Computed properties of VSiC2 (Pm)

This crystal was built from HfSiC2 (Pm; itself made from SiC by substitution) by replacing Hf by V.

How was it computed?
The geometry is from PBEsol (VASP, 520 eV cutoff) under symmetry constraints. Values from the machine-learned potential PET-OMat-S follow a separate relaxation.

Computing times, on virtual CPUs of a shared server
Method | k-points | One run
PBEsol (VASP) | 7×11×3 | 4.7 min on 8 CPUs
PET-OMat-S | n/a | under 1 s on 1 CPU
One run is the wall time to compute the 20-atom cell from scratch, at fixed geometry with those k-points, plus any analysis of its bands, orbitals and charges, which differs between methods.

The density of states is a broadened average over interpolated bands, and can be 20% or more from the value at the Fermi level itself. The formation energy's elemental references include diamond-cubic C.

Where are the atoms?
The crystal is monoclinic (Pm). Its primitive cell in extended XYZ format, in Å:
20
Lattice="5.0615 0 1.0079 0 2.9932 0 2.3134 0 13.1188" pbc="T T T"
C 6.515 0 13.201
C 2.103 1.497 4.503
C 1.75 0 2.127
C 2.447 0 7.269
C 3.647 0 10.154
C 3.947 1.497 12.894
C 4.627 0 5.079
C 4.253 1.497 2.49
C 4.97 1.497 7.763
C 6.148 1.497 10.624
Si 6.884 0 11.436
Si 4 0 8.328
Si 4.316 1.497 11.054
Si 3.319 1.497 0.679
Si 1.447 1.497 7.809
V 1.095 0 5.389
V 0.44 0 0.744
V 0.632 1.497 3.112
V 3.537 1.497 5.862
V 3.139 0 3.517

What does the calculation predict?
Property | Method and value
Formation energy (eV/atom) | PBEsol gives −0.116, PET-OMat-S gives −0.089
Volume per atom (Å³) | PBEsol gives 9.59, PET-OMat-S gives 9.82
Density of states within 0.4 eV of E_F (states/eV per atom) | PBEsol gives 0.30

It has no band gap in PBEsol, and the states at the Fermi level are mainly V d.

What is known of its stability?
At 0 K, PET-OMat-S finds it unstable, with imaginary vibration at the zone centre (down to 116i cm⁻¹).